Relaxed structures: Cu2ZnSiS4

Biaxial strain was applied to Cu2ZnSiS4 in the (110) plane. Positive strain is tensile. The atoms and the rest of the lattice relaxed, so that the only stress is the imposed one.

Cu2ZnSiS4 (I-42m), relaxed in PBEsol (VASP):
{"group": "I-42m", "cell": {"a": 5.201, "c": 10.398}, "sites": [["Cu", "4d", 0, 0.5, 0.25], ["S", "8i", 0.2346, 0.2346, 0.3757], ["Si", "2b", 0, 0, 0.5], ["Zn", "2a", 0, 0, 0]]}

Cu2ZnSiS4 (I-42m), -1.6% biaxial strain in the (110) plane, relaxed in r2SCAN (VASP):
{"group": "Fmm2", "cell": {"a": 7.268, "b": 7.483, "c": 10.318}, "sites": [["Cu", "8b", 0.25, 0.25, 0.2659], ["S", "8c", 0, 0.2324, 0.1352], ["S", "8d", 0.2345, 0, 0.8889], ["Si", "4a", 0, 0, 0.0139], ["Zn", "4a", 0, 0, 0.5149]]}

Cu2ZnSiS4 (I-42m), -1.6% biaxial strain in the (110) plane, relaxed in PBEsol (VASP):
{"group": "Fmm2", "cell": {"a": 7.237, "b": 7.456, "c": 10.231}, "sites": [["Cu", "8b", 0.25, 0.25, 0.2388], ["S", "8c", 0, 0.2339, 0.1094], ["S", "8d", 0.236, 0, 0.8601], ["Si", "4a", 0, 0, 0.9867], ["Zn", "4a", 0, 0, 0.488]]}

Cu2ZnSiS4 (I-42m), -1.6% biaxial strain in the (110) plane, relaxed in HSE06 (VASP):
{"group": "Fmm2", "cell": {"a": 7.303, "b": 7.511, "c": 10.454}, "sites": [["Cu", "8b", 0.25, 0.25, 0.2342], ["S", "8c", 0, 0.2305, 0.8665], ["S", "8d", 0.2327, 0, 0.1092], ["Si", "4a", 0, 0, 0.9862], ["Zn", "4a", 0, 0, 0.4851]]}

Cu2ZnSiS4 (I-42m), -0.8% biaxial strain in the (110) plane, relaxed in r2SCAN (VASP):
{"group": "Fmm2", "cell": {"a": 7.327, "b": 7.434, "c": 10.402}, "sites": [["Cu", "8b", 0.25, 0.25, 0.2376], ["S", "8c", 0, 0.2328, 0.1086], ["S", "8d", 0.2338, 0, 0.8627], ["Si", "4a", 0, 0, 0.9866], ["Zn", "4a", 0, 0, 0.487]]}

Cu2ZnSiS4 (I-42m), -0.8% biaxial strain in the (110) plane, relaxed in PBEsol (VASP):
{"group": "Fmm2", "cell": {"a": 7.296, "b": 7.405, "c": 10.315}, "sites": [["Cu", "8b", 0.25, 0.25, 0.2648], ["S", "8c", 0, 0.2343, 0.1373], ["S", "8d", 0.2353, 0, 0.8883], ["Si", "4a", 0, 0, 0.0137], ["Zn", "4a", 0, 0, 0.5143]]}

Cu2ZnSiS4 (I-42m), -0.8% biaxial strain in the (110) plane, relaxed in HSE06 (VASP):
{"group": "Fmm2", "cell": {"a": 7.363, "b": 7.491, "c": 10.539}, "sites": [["Cu", "8b", 0.25, 0.25, 0.2351], ["S", "8c", 0, 0.2306, 0.8663], ["S", "8d", 0.232, 0, 0.1083], ["Si", "4a", 0, 0, 0.9863], ["Zn", "4a", 0, 0, 0.4857]]}

Cu2ZnSiS4 (I-42m), +0.8% biaxial strain in the (110) plane, relaxed in r2SCAN (VASP):
{"group": "Fmm2", "cell": {"a": 7.341, "b": 7.446, "c": 10.569}, "sites": [["Cu", "8b", 0.25, 0.25, 0.2375], ["S", "8c", 0, 0.2324, 0.1081], ["S", "8d", 0.2335, 0, 0.8633], ["Si", "4a", 0, 0, 0.9865], ["Zn", "4a", 0, 0, 0.4869]]}

Cu2ZnSiS4 (I-42m), +0.8% biaxial strain in the (110) plane, relaxed in PBEsol (VASP):
{"group": "Fmm2", "cell": {"a": 7.307, "b": 7.414, "c": 10.481}, "sites": [["Cu", "8b", 0.25, 0.25, 0.2625], ["S", "8c", 0, 0.234, 0.8903], ["S", "8d", 0.235, 0, 0.1384], ["Si", "4a", 0, 0, 0.0135], ["Zn", "4a", 0, 0, 0.5129]]}

Cu2ZnSiS4 (I-42m), +0.8% biaxial strain in the (110) plane, relaxed in HSE06 (VASP):
{"group": "Fmm2", "cell": {"a": 7.356, "b": 7.482, "c": 10.709}, "sites": [["Cu", "8b", 0.25, 0.25, 0.2377], ["S", "8c", 0, 0.2304, 0.1059], ["S", "8d", 0.2318, 0, 0.8652], ["Si", "4a", 0, 0, 0.9865], ["Zn", "4a", 0, 0, 0.4871]]}

Cu2ZnSiS4 (I-42m), +1.6% biaxial strain in the (110) plane, relaxed in r2SCAN (VASP):
{"group": "Fmm2", "cell": {"a": 7.299, "b": 7.505, "c": 10.653}, "sites": [["Cu", "8b", 0.25, 0.25, 0.2656], ["S", "8c", 0, 0.2316, 0.1344], ["S", "8d", 0.2338, 0, 0.8901], ["Si", "4a", 0, 0, 0.0138], ["Zn", "4a", 0, 0, 0.5147]]}

Cu2ZnSiS4 (I-42m), +1.6% biaxial strain in the (110) plane, relaxed in PBEsol (VASP):
{"group": "Fmm2", "cell": {"a": 7.261, "b": 7.473, "c": 10.564}, "sites": [["Cu", "8b", 0.25, 0.25, 0.2386], ["S", "8c", 0, 0.2333, 0.1088], ["S", "8d", 0.2353, 0, 0.8611], ["Si", "4a", 0, 0, 0.9866], ["Zn", "4a", 0, 0, 0.4877]]}

Cu2ZnSiS4 (I-42m), +1.6% biaxial strain in the (110) plane, other dimensions held, relaxed in r2SCAN (VASP):
{"group": "Fmm2", "cell": {"a": 7.386, "b": 7.505, "c": 10.653}, "sites": [["Cu", "8b", 0.25, 0.25, 0.2648], ["S", "8c", 0, 0.2317, 0.1349], ["S", "8d", 0.233, 0, 0.8908], ["Si", "4a", 0, 0, 0.0137], ["Zn", "4a", 0, 0, 0.5142]]}

Cu2ZnSiS4 (I-42m), +1.6% biaxial strain in the (110) plane, other dimensions held, relaxed in PBEsol (VASP):
{"group": "Fmm2", "cell": {"a": 7.355, "b": 7.473, "c": 10.564}, "sites": [["Cu", "8b", 0.25, 0.25, 0.2376], ["S", "8c", 0, 0.2334, 0.1094], ["S", "8d", 0.2345, 0, 0.8618], ["Si", "4a", 0, 0, 0.9866], ["Zn", "4a", 0, 0, 0.487]]}

Cu2ZnSiS4 (I-42m), +1.6% biaxial strain in the (110) plane, other dimensions held, relaxed in HSE06 (VASP):
{"group": "Fmm2", "cell": {"a": 7.422, "b": 7.541, "c": 10.794}, "sites": [["Cu", "8b", 0.25, 0.25, 0.2375], ["S", "8c", 0, 0.2298, 0.1055], ["S", "8d", 0.2311, 0, 0.8659], ["Si", "4a", 0, 0, 0.9866], ["Zn", "4a", 0, 0, 0.4868]]}
